Relaxed structures: Ni3PtN

In Ni3PtN, a fraction x of the Ni atoms was replaced by Cr. Every composition used one cell of 10 atoms with 6 of these sites, and the atoms and the lattice relaxed.

Ni3PtN (Pm-3m), relaxed in BEEF-vdW (VASP):
{"group": "Pm-3m", "cell": {"a": 3.824}, "sites": [["N", "1b", 0.5, 0.5, 0.5], ["Ni", "3c", 0, 0.5, 0.5], ["Pt", "1a", 0, 0, 0]]}

Ni3PtN (Pm-3m), relaxed in HISS (our DFT code):
{"group": "Pm-3m", "cell": {"a": 3.772}, "sites": [["N", "1b", 0.5, 0.5, 0.5], ["Ni", "3c", 0, 0.5, 0.5], ["Pt", "1a", 0, 0, 0]]}

CrNi2PtN (P4/mmm), spin-polarized, relaxed in r2SCAN (our DFT code):
{"group": "P4/mmm", "cell": {"a": 3.83, "c": 3.837}, "sites": [["Cr", "1c", 0.5, 0.5, 0], ["N", "1d", 0.5, 0.5, 0.5], ["Ni", "2e", 0, 0.5, 0.5], ["Pt", "1a", 0, 0, 0]]}

CrNi2PtN (P4/mmm), spin-polarized, relaxed in PBEsol (our DFT code):
{"group": "P4/mmm", "cell": {"a": 3.796, "c": 3.759}, "sites": [["Cr", "1c", 0.5, 0.5, 0], ["N", "1d", 0.5, 0.5, 0.5], ["Ni", "2e", 0, 0.5, 0.5], ["Pt", "1a", 0, 0, 0]]}

CrNi2PtN (P4/mmm), spin-polarized, relaxed in HSE06 (our DFT code) (doubtful):
{"group": "P4/mmm", "cell": {"a": 3.911, "c": 3.799}, "sites": [["Cr", "1c", 0.5, 0.5, 0], ["N", "1d", 0.5, 0.5, 0.5], ["Ni", "2e", 0, 0.5, 0.5], ["Pt", "1a", 0, 0, 0]]}

Cr2NiPtN (P4/mmm), spin-polarized, relaxed in r2SCAN (our DFT code):
{"group": "P4/mmm", "cell": {"a": 3.961, "c": 3.792}, "sites": [["Cr", "2e", 0, 0.5, 0.5], ["N", "1d", 0.5, 0.5, 0.5], ["Ni", "1c", 0.5, 0.5, 0], ["Pt", "1a", 0, 0, 0]]}

Cr2NiPtN (P4/mmm), spin-polarized, relaxed in PBEsol (our DFT code):
{"group": "P4/mmm", "cell": {"a": 3.793, "c": 3.818}, "sites": [["Cr", "2e", 0, 0.5, 0.5], ["N", "1d", 0.5, 0.5, 0.5], ["Ni", "1c", 0.5, 0.5, 0], ["Pt", "1a", 0, 0, 0]]}

Cr2NiPtN (P4/mmm), spin-polarized, relaxed in BEEF-vdW (VASP) (doubtful):
{"group": "P4/mmm", "cell": {"a": 3.875, "c": 3.897}, "sites": [["Cr", "2e", 0, 0.5, 0.5], ["N", "1d", 0.5, 0.5, 0.5], ["Ni", "1c", 0.5, 0.5, 0], ["Pt", "1a", 0, 0, 0]]}

Cr2NiPtN (P4/mmm), spin-polarized, relaxed in HSE06 (our DFT code):
{"group": "P4/mmm", "cell": {"a": 4.008, "c": 3.864}, "sites": [["Cr", "2e", 0, 0.5, 0.5], ["N", "1d", 0.5, 0.5, 0.5], ["Ni", "1c", 0.5, 0.5, 0], ["Pt", "1a", 0, 0, 0]]}

Cr2NiPtN (P4/mmm), spin-polarized, relaxed in HISS (our DFT code) (doubtful):
{"group": "P4/mmm", "cell": {"a": 4.023, "c": 3.938}, "sites": [["Cr", "2e", 0, 0.5, 0.5], ["N", "1d", 0.5, 0.5, 0.5], ["Ni", "1c", 0.5, 0.5, 0], ["Pt", "1a", 0, 0, 0]]}

Cr5NiPt2N2 (I4/mmm), spin-polarized, relaxed in PBEsol (our DFT code) (doubtful):
{"group": "I4/mmm", "cell": {"a": 5.386, "c": 7.607}, "sites": [["Cr", "2a", 0, 0, 0], ["Cr", "8f", 0.25, 0.25, 0.25], ["N", "4e", 0, 0, 0.255], ["Ni", "2b", 0, 0, 0.5], ["Pt", "4c", 0, 0.5, 0]]}

Cr3PtN (Pm-3m), relaxed in r2SCAN (our DFT code):
{"group": "Pm-3m", "cell": {"a": 3.807}, "sites": [["Cr", "3c", 0, 0.5, 0.5], ["N", "1b", 0.5, 0.5, 0.5], ["Pt", "1a", 0, 0, 0]]}

Cr3PtN (Pm-3m), relaxed in PBEsol (our DFT code):
{"group": "Pm-3m", "cell": {"a": 3.788}, "sites": [["Cr", "3c", 0, 0.5, 0.5], ["N", "1b", 0.5, 0.5, 0.5], ["Pt", "1a", 0, 0, 0]]}

Cr3PtN (Pm-3m), relaxed in BEEF-vdW (VASP):
{"group": "Pm-3m", "cell": {"a": 3.842}, "sites": [["Cr", "3c", 0, 0.5, 0.5], ["N", "1b", 0.5, 0.5, 0.5], ["Pt", "1a", 0, 0, 0]]}

Cr3PtN (Pm-3m), relaxed in HSE06 (our DFT code):
{"group": "Pm-3m", "cell": {"a": 3.792}, "sites": [["Cr", "3c", 0, 0.5, 0.5], ["N", "1b", 0.5, 0.5, 0.5], ["Pt", "1a", 0, 0, 0]]}

Cr3PtN (Pm-3m), relaxed in HISS (our DFT code):
{"group": "Pm-3m", "cell": {"a": 3.805}, "sites": [["Cr", "3c", 0, 0.5, 0.5], ["N", "1b", 0.5, 0.5, 0.5], ["Pt", "1a", 0, 0, 0]]}
